Relaxed structures: Ni3Cu

In Ni3Cu, one Ni atom in 24 (site 1 of 3) was replaced by Co, Pt or Au. All runs used one cell of 32 atoms, in which the atoms and the lattice relaxed.

Ni3Cu (Pmm2), spin-polarized, relaxed in r2SCAN:
{"group": "Pmm2", "cell": {"a": 2.465, "b": 4.053, "c": 4.3}, "sites": [["Cu", "1d", 0.5, 0.5, 0.1737], ["Ni", "1a", 0, 0, 0], ["Ni", "1b", 0, 0.5, 0.6741], ["Ni", "1c", 0.5, 0, 0.5055]]}

Co substituting for Ni (site 1 of 3) in Ni3Cu (Pmm2), 1 in 24, spin-polarized, relaxed in r2SCAN:
{"group": "Imm2", "cell": {"a": 8.113, "b": 9.86, "c": 8.605}, "sites": [["Co", "2a", 0, 0, 0.0022], ["Cu", "8e", 0.2486, 0.3746, 0.4123], ["Cu", "8e", 0.2496, 0.3751, 0.9129], ["Ni", "2a", 0, 0, 0.5008], ["Ni", "2b", 0, 0.5, 0.5003], ["Ni", "2b", 0, 0.5, 0.9999], ["Ni", "4c", 0.2487, 0, 0.1622], ["Ni", "4c", 0.25, 0, 0.6629], ["Ni", "4d", 0, 0.1247, 0.7487], ["Ni", "4d", 0, 0.1257, 0.2481], ["Ni", "4d", 0, 0.2485, 0.0003], ["Ni", "4d", 0, 0.2498, 0.5005], ["Ni", "4d", 0, 0.375, 0.2464], ["Ni", "4d", 0, 0.3753, 0.7471], ["Ni", "8e", 0.2491, 0.2499, 0.6625]]}

Co substituting for Ni (site 1 of 3) in Ni3Cu (Pmm2), 1 in 24, spin-polarized, relaxed in PBEsol:
{"group": "Imm2", "cell": {"a": 8.093, "b": 9.818, "c": 8.546}, "sites": [["Co", "2a", 0, 0, 0.0008], ["Cu", "8e", 0.2492, 0.3748, 0.413], ["Cu", "8e", 0.2498, 0.3751, 0.9134], ["Ni", "2a", 0, 0, 0.5], ["Ni", "2b", 0, 0.5, 0.4996], ["Ni", "2b", 0, 0.5, 0.9993], ["Ni", "4c", 0.2486, 0, 0.1627], ["Ni", "4c", 0.2497, 0.5, 0.1636], ["Ni", "4d", 0, 0.1246, 0.7479], ["Ni", "4d", 0, 0.125, 0.2468], ["Ni", "4d", 0, 0.2487, 0.9997], ["Ni", "4d", 0, 0.25, 0.4998], ["Ni", "4d", 0, 0.375, 0.2461], ["Ni", "4d", 0, 0.3751, 0.7468], ["Ni", "8e", 0.2496, 0.2499, 0.6635]]}

Pt substituting for Ni (site 1 of 3) in Ni3Cu (Pmm2), 1 in 24, spin-polarized, relaxed in r2SCAN:
{"group": "Imm2", "cell": {"a": 8.153, "b": 9.917, "c": 8.647}, "sites": [["Cu", "8e", 0.2451, 0.3727, 0.4111], ["Cu", "8e", 0.25, 0.3755, 0.9141], ["Ni", "2a", 0, 0, 0.5001], ["Ni", "2b", 0, 0.5, 0.5002], ["Ni", "2b", 0, 0.5, 0.9998], ["Ni", "4c", 0.2447, 0.5, 0.6657], ["Ni", "4c", 0.2499, 0.5, 0.1625], ["Ni", "4d", 0, 0.1276, 0.7427], ["Ni", "4d", 0, 0.1279, 0.2529], ["Ni", "4d", 0, 0.2502, 0.5005], ["Ni", "4d", 0, 0.2549, 0.9998], ["Ni", "4d", 0, 0.3752, 0.7479], ["Ni", "4d", 0, 0.3761, 0.2458], ["Ni", "8e", 0.25, 0.2506, 0.6626], ["Pt", "2a", 0, 0, 0.9992]]}

Pt substituting for Ni (site 1 of 3) in Ni3Cu (Pmm2), 1 in 24, spin-polarized, relaxed in PBEsol:
{"group": "Imm2", "cell": {"a": 8.137, "b": 9.874, "c": 8.588}, "sites": [["Cu", "8e", 0.245, 0.3728, 0.4116], ["Cu", "8e", 0.25, 0.1245, 0.4143], ["Ni", "2a", 0, 0, 0.4996], ["Ni", "2b", 0, 0.5, 0.4998], ["Ni", "2b", 0, 0.5, 0.9992], ["Ni", "4c", 0.2452, 0.5, 0.6661], ["Ni", "4c", 0.2498, 0.5, 0.1632], ["Ni", "4d", 0, 0.1273, 0.7426], ["Ni", "4d", 0, 0.1278, 0.252], ["Ni", "4d", 0, 0.2503, 0.5002], ["Ni", "4d", 0, 0.2547, 0.9994], ["Ni", "4d", 0, 0.3752, 0.7471], ["Ni", "4d", 0, 0.3761, 0.2453], ["Ni", "8e", 0.2499, 0.2505, 0.6634], ["Pt", "2a", 0, 0, 0.9991]]}

Au substituting for Ni (site 1 of 3) in Ni3Cu (Pmm2), 1 in 24, spin-polarized, relaxed in r2SCAN:
{"group": "Imm2", "cell": {"a": 8.166, "b": 9.936, "c": 8.664}, "sites": [["Au", "2a", 0, 0, 0.9994], ["Cu", "8e", 0.2443, 0.372, 0.4103], ["Cu", "8e", 0.25, 0.1245, 0.4145], ["Ni", "2a", 0, 0, 0.4996], ["Ni", "2b", 0, 0.5, 0.5], ["Ni", "2b", 0, 0.5, 0.9996], ["Ni", "4c", 0.2409, 0.5, 0.6677], ["Ni", "4c", 0.2494, 0, 0.6625], ["Ni", "4d", 0, 0.1283, 0.7396], ["Ni", "4d", 0, 0.1289, 0.2552], ["Ni", "4d", 0, 0.2506, 0.501], ["Ni", "4d", 0, 0.2575, 0.9998], ["Ni", "4d", 0, 0.3742, 0.7477], ["Ni", "4d", 0, 0.3764, 0.2459], ["Ni", "8e", 0.2488, 0.2489, 0.1624]]}

Au substituting for Ni (site 1 of 3) in Ni3Cu (Pmm2), 1 in 24, spin-polarized, relaxed in PBEsol:
{"group": "Imm2", "cell": {"a": 8.152, "b": 9.885, "c": 8.603}, "sites": [["Au", "2a", 0, 0, 0.9985], ["Cu", "8e", 0.2441, 0.3722, 0.4109], ["Cu", "8e", 0.2498, 0.1245, 0.4148], ["Ni", "2a", 0, 0, 0.499], ["Ni", "2b", 0, 0.5, 0.4997], ["Ni", "2b", 0, 0.5, 0.999], ["Ni", "4c", 0.2427, 0.5, 0.6684], ["Ni", "4c", 0.2498, 0, 0.6633], ["Ni", "4d", 0, 0.1282, 0.7394], ["Ni", "4d", 0, 0.129, 0.2539], ["Ni", "4d", 0, 0.2507, 0.5003], ["Ni", "4d", 0, 0.257, 0.9995], ["Ni", "4d", 0, 0.3745, 0.747], ["Ni", "4d", 0, 0.3763, 0.2453], ["Ni", "8e", 0.2494, 0.2489, 0.1632]]}
